Relaxed structures: SnPbZrTiO6

In SnPbZrTiO6, every Sn atom was replaced by Ca, Ge or Sr. Each began in the structure of SnPbZrTiO6, and the atoms and the lattice relaxed within its symmetry.

PbGeZrTiO6 (Pmm2), held on the lattice of SnPbZrTiO6, relaxed in PBEsol:
{"group": "Pmm2", "cell": {"a": 5.586, "b": 5.597, "c": 4.331}, "sites": [["Ge", "1c", 0.5, 0, 0.8924], ["O", "1a", 0, 0, 0.1462], ["O", "1d", 0.5, 0.5, 0.0989], ["O", "4i", 0.2484, 0.2357, 0.6509], ["Pb", "1b", 0, 0.5, 0.0097], ["Ti", "1a", 0, 0, 0.5426], ["Zr", "1d", 0.5, 0.5, 0.5454]]}
